Computed properties of MnFePd6 (Cmcm)

MnFePd6 was derived from MnPd3 (I4/mmm) by replacing 50% of the Mn by Fe in an ordered pattern.

We optimised the atoms and lattice with plane-wave r2SCAN in VASP, keeping the symmetry. For comparison we relaxed it with PBEsol (VASP) and the machine-learned potential MACE-MPA-0.

Computing times, on virtual CPUs of a shared AMD EPYC server
Method | k-points | One run
r2SCAN (VASP) | 6×6×6 | not given
PBEsol (VASP) | 6×6×6 | not given
mBEEF (VASP) | 6×6×6 | not given
MACE-MPA-0 | n/a | under 1 s on 1 CPU
PBEsol+DMFT (w2dynamics) | 6×6×6 | 28 min on 16 CPUs
One run is the wall time to compute the 16-atom cell from scratch, at fixed geometry with those k-points, plus any analysis of its bands, orbitals and charges, which differs between methods. DMFT's k-points and times are for primitive cells, which can have fewer atoms, and one run covers its bands and all the iterations of its loop.

The formation energy's elemental references include antiferromagnetic fcc Mn. The density of states is a broadened average over interpolated bands, and can be 20% or more from the value at the Fermi level itself. Bulk MnFePd6 was computed with parallel spins. At its relaxed geometry under PBEsol, one antiparallel start ends about 90 meV per magnetic atom higher, and no other order was tried.

data_MnFePd6
_symmetry_space_group_name_H-M 'Cmcm'
_symmetry_Int_Tables_number 63
_cell_length_a 5.501
_cell_length_b 15.503
_cell_length_c 5.501
_cell_angle_alpha 90
_cell_angle_beta 90
_cell_angle_gamma 90
loop_
_atom_site_label
_atom_site_fract_x
_atom_site_fract_y
_atom_site_fract_z
Fe1 0 0.1238 0.75
Mn1 0 0.6251 0.25
Pd1 0.25 0.25 0
Pd2 0.2472 0 0
Pd3 0 0.126 0.25
Pd4 0 0.3751 0.25

Property | r2SCAN | PBEsol | MACE-MPA-0
Formation energy (eV/atom) | −0.261 | −0.130 | −0.171
Spin moment per atom (μB) | 1.16 | 1.07 | n/a
Volume per atom (Å³) | 14.66 | 14.14 | 15.06
Bulk modulus (GPa) | n/a | n/a | 154
Density of states within 0.4 eV of E_F (states/eV per atom) | 0.73 | 0.92 | n/a

It has no band gap in r2SCAN, and the states at the Fermi level are mainly Pd d. Dynamical mean-field theory (PBEsol+DMFT in w2dynamics; U = 6.6 eV and J = 0.82 eV on Fe d; U = 6 eV and J = 0.76 eV on Mn d; U = 5.1 eV and J = 0.7 eV on Pd d) describes the paramagnet at 600 K. Such results depend on U and J. The paramagnet is a metal whose carriers scatter off the localised d electrons of Mn, so no mass enhancement is given. It has unscreened d moments of up to 4.1 μB.

At 0 K, MACE-MPA-0 finds no imaginary vibration in a supercell of 64 atoms.